Tetragonal ZrRh2Ga from first principles

ZrRh2Ga was modelled from HfRh2Ga (I4/mmm) by replacing Hf by Zr.

Structure relaxed by r2SCAN in our DFT code. Relaxed separately: the hybrid HSE06 (our DFT code).

Computing times, on virtual CPUs of a shared AMD EPYC server
Method | k-points | One run
r2SCAN (our DFT code) | 13×13×13 | 64 s on 1 CPU
mBEEF (VASP) | 13×13×13 | not given
LAK (VASP) | 13×13×13 | not given
HSE06 (our DFT code) | 11×11×11 | 51 s on 8 CPUs
HISS (our DFT code) | 11×11×11 | 58 s on 8 CPUs
One run is the wall time to compute the 4-atom cell from scratch, at fixed geometry with those k-points, plus any analysis of its bands, orbitals and charges, which differs between methods.

In a related crystal, the Drude plasma energy (mean over directions) still moved with a finer grid through the Fermi surface. The plasma energy is the unscreened one, from the bands' slopes on the Fermi surface, which was sampled on a fine grid of its own, and not on the k-mesh. It is not the plasmon's energy, which is shifted by transitions between bands. Among metals that have been measured, Drude fits to optical data mostly come within 10% of such values for simple and noble metals. They are up to about 40% lower for transition metals and their compounds, and lower still for strongly correlated ones. The mean over directions is a root mean square, and can be far from the value in any one direction: here the values in the basal plane and along c differ by a factor of up to 4.4. The resistivity is only the part that phonons cause in a perfect, ordered crystal, by the Boltzmann equation with harmonic phonons and no thermal expansion. In tests, half of 74 compounds measured 1.1 to 2 times r2SCAN's value, or 1.2 to 2.1 times PBEsol's, in part from their defects. A quarter measured more, carbides often several times as much, and a few about a third less than was computed. The mean over directions is the inverse of the mean conductivity, and is near a polycrystal's value. HSE06 tends to make a metal's bands too wide and its moments too large, so a GGA is often nearer to measurement.

The crystal is tetragonal, I4/mmm (No. 139), with a = 4.226 Å, c = 6.949 Å. Its sites are Ga 2b (0, 0, 1/2); Rh 4d (0, 1/2, 1/4); Zr 2a (0, 0, 0).

At 0 K, r2SCAN finds no imaginary vibration in a supercell of 256 atoms.

Formation energy (eV/atom): r2SCAN gives −0.949, HSE06 gives −1.135
Volume per atom (Å³): r2SCAN gives 15.51, HSE06 gives 15.39
Resistivity from phonons at 300 K (mean over directions), in μΩ cm: r2SCAN gives 18.4
Drude plasma energy (mean over directions), in eV: r2SCAN gives 4.79

It has no band gap in r2SCAN, and the states at the Fermi level are mainly Rh d and Zr d. It has none in HSE06 or HISS either.